Relaxed structures: SnS2

Biaxial strain was applied to SnS2 in the (0001) plane. Positive strain is tensile. The atoms and the rest of the lattice relaxed, so that the only stress is the imposed one.

SnS2 (P-3m1), relaxed in PBE+D3 (VASP):
{"group": "P-3m1", "cell": {"a": 3.679, "c": 5.983}, "sites": [["S", "2d", "1/3", "2/3", 0.2472], ["Sn", "1a", 0, 0, 0]]}

SnS2 (P-3m1), relaxed in r2SCAN+D3(BJ) (GPAW):
{"group": "P-3m1", "cell": {"a": 3.657, "c": 5.927}, "sites": [["S", "2d", "1/3", "2/3", 0.2465], ["Sn", "1a", 0, 0, 0]]}

SnS2 (P-3m1), -0.5% biaxial strain in the (0001) plane, relaxed in PBE+D3(BJ) (Quantum ESPRESSO):
{"group": "P-3m1", "cell": {"a": 3.65, "c": 5.823}, "sites": [["S", "2d", "1/3", "2/3", 0.255], ["Sn", "1a", 0, 0, 0]]}

SnS2 (P-3m1), -0.5% biaxial strain in the (0001) plane, relaxed in PBE+D3 (VASP):
{"group": "P-3m1", "cell": {"a": 3.661, "c": 6.007}, "sites": [["S", "2d", "1/3", "2/3", 0.2473], ["Sn", "1a", 0, 0, 0]]}

SnS2 (P-3m1), -0.5% biaxial strain in the (0001) plane, relaxed in r2SCAN+D3(BJ) (GPAW):
{"group": "P-3m1", "cell": {"a": 3.638, "c": 5.95}, "sites": [["S", "2d", "1/3", "2/3", 0.2466], ["Sn", "1a", 0, 0, 0]]}

SnS2 (P-3m1), -0.5% biaxial strain in the (0001) plane, relaxed in LDA (CP2K):
{"group": "P-3m1", "cell": {"a": 3.618, "c": 5.645}, "sites": [["S", "2d", "1/3", "2/3", 0.2597], ["Sn", "1a", 0, 0, 0]]}

SnS2 (P-3m1), -1% biaxial strain in the (0001) plane, relaxed in PBE+D3(BJ) (Quantum ESPRESSO):
{"group": "P-3m1", "cell": {"a": 3.631, "c": 5.844}, "sites": [["S", "2d", "1/3", "2/3", 0.2552], ["Sn", "1a", 0, 0, 0]]}

SnS2 (P-3m1), -1% biaxial strain in the (0001) plane, relaxed in PBE+D3 (VASP):
{"group": "P-3m1", "cell": {"a": 3.642, "c": 6.03}, "sites": [["S", "2d", "1/3", "2/3", 0.2474], ["Sn", "1a", 0, 0, 0]]}

SnS2 (P-3m1), -1% biaxial strain in the (0001) plane, relaxed in r2SCAN+D3(BJ) (GPAW):
{"group": "P-3m1", "cell": {"a": 3.62, "c": 5.972}, "sites": [["S", "2d", "1/3", "2/3", 0.2468], ["Sn", "1a", 0, 0, 0]]}

SnS2 (P-3m1), -1% biaxial strain in the (0001) plane, relaxed in LDA (CP2K):
{"group": "P-3m1", "cell": {"a": 3.599, "c": 5.677}, "sites": [["S", "2d", "1/3", "2/3", 0.2593], ["Sn", "1a", 0, 0, 0]]}

SnS2 (P-3m1), -1.5% biaxial strain in the (0001) plane, relaxed in PBE+D3(BJ) (Quantum ESPRESSO):
{"group": "P-3m1", "cell": {"a": 3.613, "c": 5.865}, "sites": [["S", "2d", "1/3", "2/3", 0.2554], ["Sn", "1a", 0, 0, 0]]}

SnS2 (P-3m1), -1.5% biaxial strain in the (0001) plane, relaxed in PBE+D3 (VASP):
{"group": "P-3m1", "cell": {"a": 3.624, "c": 6.052}, "sites": [["S", "2d", "1/3", "2/3", 0.2476], ["Sn", "1a", 0, 0, 0]]}

SnS2 (P-3m1), -1.5% biaxial strain in the (0001) plane, relaxed in LDA (CP2K):
{"group": "P-3m1", "cell": {"a": 3.581, "c": 5.709}, "sites": [["S", "2d", "1/3", "2/3", 0.2589], ["Sn", "1a", 0, 0, 0]]}

SnS2 (P-3m1), -1.5% biaxial strain in the (0001) plane, other dimensions held, relaxed in PBE+D3(BJ) (Quantum ESPRESSO) (doubtful):
{"group": "P-3m1", "cell": {"a": 3.613, "c": 5.781}, "sites": [["S", "2d", "1/3", "2/3", 0.2586], ["Sn", "1a", 0, 0, 0]]}

SnS2 (P-3m1), -1.5% biaxial strain in the (0001) plane, other dimensions held, relaxed in PBE+D3 (VASP):
{"group": "P-3m1", "cell": {"a": 3.624, "c": 5.982}, "sites": [["S", "2d", "1/3", "2/3", 0.2502], ["Sn", "1a", 0, 0, 0]]}

SnS2 (P-3m1), -1.5% biaxial strain in the (0001) plane, other dimensions held, relaxed in r2SCAN+D3(BJ) (GPAW):
{"group": "P-3m1", "cell": {"a": 3.602, "c": 5.927}, "sites": [["S", "2d", "1/3", "2/3", 0.2494], ["Sn", "1a", 0, 0, 0]]}

SnS2 (P-3m1), -1.5% biaxial strain in the (0001) plane, other dimensions held, relaxed in LDA (CP2K):
{"group": "P-3m1", "cell": {"a": 3.581, "c": 5.612}, "sites": [["S", "2d", "1/3", "2/3", 0.2628], ["Sn", "1a", 0, 0, 0]]}
